Relaxed structures: Sc5IrIn4

Films of Sc5IrIn4 with (110) faces were cut to different thicknesses. Each has the bulk's composition, and bare surfaces. Indices refer to the conventional cell of the ordered crystal (P4/mmm). The in-plane lattice was held at the bulk's, and all atoms relaxed.

Sc5IrIn4 (P4/mmm), spin-polarized, relaxed in r2SCAN:
{"group": "P4/mmm", "cell": {"a": 3.185, "c": 20.896}, "sites": [["In", "2h", 0.5, 0.5, 0.1045], ["In", "2h", 0.5, 0.5, 0.3129], ["Ir", "1d", 0.5, 0.5, 0.5], ["Sc", "1a", 0, 0, 0], ["Sc", "2g", 0, 0, 0.2095], ["Sc", "2g", 0, 0, 0.4217]]}

The (110) surface of Sc5IrIn4 (P4/mmm), 4.5 Å film, spin-polarized, relaxed in PBEsol:
20
Lattice="20.5504 0 0 0 4.4728 0 0 0 15.2364" pbc="T T F"
Sc 8.731 2.236 6.437
Sc 11.819 2.236 6.437
In 6.475 0 6.549
In 14.075 0 6.549
Sc 0 2.236 6.466
Sc 4.356 2.236 6.461
Sc 16.194 2.236 6.461
In 2.168 0 6.572
In 18.382 0 6.572
Ir 10.275 0 6.695
Ir 10.275 2.236 8.541
In 2.168 2.236 8.664
In 6.475 2.236 8.688
In 14.075 2.236 8.688
In 18.382 2.236 8.664
Sc 0 0 8.77
Sc 4.356 0 8.775
Sc 8.731 0 8.8
Sc 11.819 0 8.8
Sc 16.194 0 8.775

The (110) surface of Sc5IrIn4 (P4/mmm), 4.5 Å film, spin-polarized, relaxed in r2SCAN:
20
Lattice="20.8904 0 0 0 4.5044 0 0 0 15.2364" pbc="T T F"
Sc 4.428 2.252 6.448
Sc 8.885 2.252 6.439
Sc 12.005 2.252 6.439
Sc 16.462 2.252 6.448
In 6.577 0 6.547
In 14.313 0 6.547
Sc 0 2.252 6.455
In 2.203 0 6.572
In 18.687 0 6.572
Ir 10.445 0 6.687
Ir 10.445 2.252 8.549
In 2.203 2.252 8.665
In 6.577 2.252 8.689
In 14.313 2.252 8.689
In 18.687 2.252 8.665
Sc 0 0 8.782
Sc 4.428 0 8.788
Sc 8.885 0 8.797
Sc 12.005 0 8.797
Sc 16.462 0 8.788

The (110) surface of Sc5IrIn4 (P4/mmm), 6.7 Å film, spin-polarized, relaxed in PBEsol:
30
Lattice="20.5504 0 0 0 4.4728 0 0 0 17.4729" pbc="T T F"
Sc 8.74 2.236 6.403
Sc 11.81 2.236 6.403
In 2.145 0 6.489
In 6.428 0 6.473
In 14.122 0 6.473
In 18.405 0 6.489
Sc 0 2.236 6.463
Sc 4.276 2.236 6.481
Sc 16.274 2.236 6.481
Ir 10.275 0 6.691
Sc 0 0 8.736
Sc 4.315 0 8.736
Sc 8.673 0 8.736
Sc 11.878 0 8.736
Sc 16.236 0 8.736
In 2.141 2.236 8.736
In 6.443 2.236 8.736
Ir 10.275 2.236 8.736
In 14.107 2.236 8.736
In 18.41 2.236 8.736
Ir 10.275 0 10.782
In 2.145 0 10.984
In 6.428 0 11
In 14.122 0 11
In 18.405 0 10.984
Sc 0 2.236 11.009
Sc 4.276 2.236 10.992
Sc 16.274 2.236 10.992
Sc 8.74 2.236 11.07
Sc 11.81 2.236 11.07

The (110) surface of Sc5IrIn4 (P4/mmm), 6.7 Å film, spin-polarized, relaxed in r2SCAN (doubtful):
30
Lattice="20.8904 0 0 0 4.5044 0 0 0 17.4729" pbc="T T F"
Sc 0 2.252 6.432
Sc 8.896 2.252 6.39
Sc 11.994 2.252 6.39
In 2.174 0 6.462
In 6.529 0 6.467
In 14.362 0 6.467
In 18.717 0 6.462
Sc 4.333 2.252 6.456
Sc 16.558 2.252 6.456
Ir 10.445 0 6.683
Sc 0 0 8.736
Sc 4.375 0 8.736
Sc 8.835 0 8.736
Sc 12.055 0 8.736
Sc 16.515 0 8.736
In 2.17 2.252 8.736
In 6.538 2.252 8.736
Ir 10.445 2.252 8.736
In 14.353 2.252 8.736
In 18.72 2.252 8.736
Ir 10.445 0 10.79
In 2.174 0 11.011
In 6.529 0 11.005
In 14.362 0 11.005
In 18.717 0 11.011
Sc 0 2.252 11.041
Sc 4.333 2.252 11.017
Sc 16.558 2.252 11.017
Sc 8.896 2.252 11.083
Sc 11.994 2.252 11.083

The (110) surface of Sc5IrIn4 (P4/mmm), 8.9 Å film, spin-polarized, relaxed in PBEsol:
40
Lattice="20.5504 0 0 0 4.4728 0 0 0 19.7093" pbc="T T F"
In 6.45 0 6.43
In 14.1 0 6.43
Sc 8.758 2.236 6.369
Sc 11.793 2.236 6.369
In 2.165 0 6.521
In 18.386 0 6.521
Sc 0 2.236 6.511
Sc 4.31 2.236 6.478
Sc 16.24 2.236 6.478
Ir 10.275 0 6.692
In 6.473 2.236 8.621
In 14.078 2.236 8.621
Sc 8.674 0 8.719
Sc 11.877 0 8.719
In 2.172 2.236 8.689
Ir 10.275 2.236 8.726
In 18.378 2.236 8.689
Sc 0 0 8.764
Sc 4.374 0 8.755
Sc 16.177 0 8.755
Sc 0 2.236 10.946
In 2.172 0 11.02
Ir 10.275 0 10.983
In 18.378 0 11.02
Sc 4.374 2.236 10.954
Sc 8.674 2.236 10.99
Sc 11.877 2.236 10.99
Sc 16.177 2.236 10.954
In 6.473 0 11.088
In 14.078 0 11.088
Ir 10.275 2.236 13.017
Sc 0 0 13.198
Sc 4.31 0 13.231
Sc 16.24 0 13.231
In 2.165 2.236 13.188
In 18.386 2.236 13.188
Sc 8.758 0 13.341
Sc 11.793 0 13.341
In 6.45 2.236 13.279
In 14.1 2.236 13.279

The (110) surface of Sc5IrIn4 (P4/mmm), 8.9 Å film, spin-polarized, relaxed in r2SCAN:
40
Lattice="20.8904 0 0 0 4.5044 0 0 0 19.7093" pbc="T T F"
Sc 8.917 2.252 6.342
Sc 11.974 2.252 6.342
In 6.568 0 6.402
In 14.323 0 6.402
Sc 4.386 2.252 6.443
Sc 16.505 2.252 6.443
In 2.208 0 6.483
In 18.682 0 6.483
Sc 0 2.252 6.482
Ir 10.445 0 6.676
In 6.582 2.252 8.591
In 14.309 2.252 8.591
Sc 4.448 0 8.747
Sc 8.834 0 8.708
Sc 12.056 0 8.708
Sc 16.442 0 8.747
In 2.212 2.252 8.653
Ir 10.445 2.252 8.726
In 18.678 2.252 8.653
Sc 0 0 8.763
Sc 0 2.252 10.946
Ir 10.445 0 10.983
Sc 4.448 2.252 10.962
Sc 8.834 2.252 11.002
Sc 12.056 2.252 11.002
Sc 16.442 2.252 10.962
In 2.212 0 11.057
In 6.582 0 11.118
In 14.309 0 11.118
In 18.678 0 11.057
Ir 10.445 2.252 13.033
Sc 0 0 13.227
In 2.208 2.252 13.226
In 18.682 2.252 13.226
Sc 4.386 0 13.266
Sc 16.505 0 13.266
In 6.568 2.252 13.308
In 14.323 2.252 13.308
Sc 8.917 0 13.368
Sc 11.974 0 13.368
